Relaxed structures: Tl2TeS3

In Tl2TeS3, one Tl atom in 8 was replaced by Zn, Cd or Pb. All runs used one cell of 24 atoms, in which the atoms and the lattice relaxed.

Tl2TeS3 (Pnma), relaxed in PBEsol (VASP):
{"group": "Pnma", "cell": {"a": 7.8, "b": 13.414, "c": 5.959}, "sites": [["S", "4c", 0.0748, 0.75, 0.8432], ["S", "8d", 0.0579, 0.1097, 0.6665], ["Te", "4c", 0.1257, 0.75, 0.2381], ["Tl", "8d", 0.1782, 0.0774, 0.1862]]}

Tl2TeS3 (Pnma), relaxed in r2SCAN (GPAW):
{"group": "Pnma", "cell": {"a": 8.383, "b": 13.431, "c": 6.083}, "sites": [["S", "4c", 0.0758, 0.75, 0.851], ["S", "8d", 0.0601, 0.1093, 0.6753], ["Te", "4c", 0.1, 0.75, 0.2401], ["Tl", "8d", 0.1717, 0.0804, 0.1992]]}

Zn substituting for Tl in Tl2TeS3 (Pnma), 1 in 8, spin-polarized, relaxed in PBEsol (VASP):
24
Lattice="-0.0131 -0.0432 6.0437 7.8222 -0.0426 -0.0175 -0.07 13.3349 -0.0967" pbc="T T T"
S 3.395 8.029 0.803
S 3.339 11.753 0.818
S 7.021 3.281 1.146
Tl 1.232 5.648 1.16
Te 0.936 9.941 1.252
Te 4.821 9.93 1.349
Tl 5.325 0.888 1.835
Tl 5.165 5.607 1.792
S 7.263 8.008 1.772
S 7.348 11.765 1.802
S 3.115 3.066 2.114
Zn 0.948 2.408 2.155
S 4.486 9.905 3.721
Tl 2.498 12.244 3.935
Tl 2.544 7.638 3.996
S 0.551 1.353 4.145
S 0.55 5.118 4.159
Te 6.778 3.25 4.406
Te 3.011 3.168 4.623
Tl 6.451 7.607 4.689
Tl 6.45 12.123 4.707
S 4.531 5.035 4.875
S 0.602 9.892 4.919
S 4.508 1.332 4.982

Cd substituting for Tl in Tl2TeS3 (Pnma), 1 in 8, relaxed in PBEsol (VASP):
24
Lattice="-0.0495 0.0206 6.0206 8.0271 -0.0746 -0.0622 -0.111 12.8427 0.0323" pbc="T T T"
S 3.381 7.796 0.905
S 3.259 11.452 0.919
S 7.23 3.106 1.344
Te 0.988 9.71 1.333
Tl 1.236 5.283 1.377
Te 4.823 9.652 1.416
Tl 5.298 5.37 1.497
Tl 5.284 0.918 1.841
S 7.375 7.861 1.816
S 7.638 11.662 1.83
Cd 0.807 1.268 1.878
S 2.946 2.714 2.003
S 4.607 9.617 3.786
Tl 2.595 7.376 4.033
Tl 2.591 11.89 4.052
S 0.576 5.026 4.319
Te 3.009 3.11 4.482
Te 7.016 3.125 4.512
S 4.649 4.943 4.456
S 0.658 1.333 4.639
Tl 6.659 7.376 4.709
Tl 6.589 11.84 4.795
S 4.587 1.336 4.947
S 0.597 9.699 4.999

Pb substituting for Tl in Tl2TeS3 (Pnma), 1 in 8, relaxed in PBEsol (VASP):
24
Lattice="0.065 0.082 5.9976 7.9145 -0.004 0.0958 -0.003 13.1725 0.1716" pbc="T T T"
S 3.398 11.742 1.127
S 3.433 8.004 1.179
Tl 1.277 5.493 1.308
S 7.304 3.165 1.405
Pb 1.224 1.24 1.494
Te 0.954 9.941 1.498
Te 4.872 9.885 1.666
Tl 5.371 5.523 1.827
Tl 5.274 1.053 1.957
S 3.267 3.255 2.138
S 7.383 8.081 2.129
S 7.427 11.854 2.102
S 4.628 9.908 4.046
S 0.602 5.226 4.202
S 0.724 1.45 4.336
Tl 2.641 7.636 4.278
Tl 2.709 12.204 4.282
Te 7.025 3.327 4.54
Te 3.083 3.376 4.575
S 4.655 5.208 4.873
Tl 6.642 7.691 5.002
Tl 6.574 12.227 5.015
S 4.55 1.521 5.074
S 0.701 9.996 5.127

Pb substituting for Tl in Tl2TeS3 (Pnma), 1 in 8, relaxed in r2SCAN (GPAW):
24
Lattice="0.0333 0.0802 6.1264 8.4617 -0.0088 0.0502 -0.0122 13.2099 0.1709" pbc="T T T"
S 3.639 11.763 1.182
S 3.662 7.999 1.253
S 7.86 3.121 1.38
Tl 1.298 5.478 1.36
Pb 1.248 1.263 1.587
Te 0.82 9.985 1.557
Te 5.006 9.9 1.691
Tl 5.728 5.488 1.771
Tl 5.618 1.089 1.883
S 7.896 8.132 2.135
S 7.927 11.902 2.08
S 3.471 3.279 2.188
S 4.911 9.933 4.073
S 0.58 5.247 4.291
S 0.75 1.451 4.39
Tl 2.82 7.681 4.431
Tl 2.88 12.195 4.436
Te 7.685 3.312 4.522
Te 3.463 3.393 4.596
S 4.924 5.237 4.895
Tl 7.092 7.745 5.03
Tl 7.025 12.229 5.033
S 4.808 1.519 5.09
S 0.686 10.034 5.315
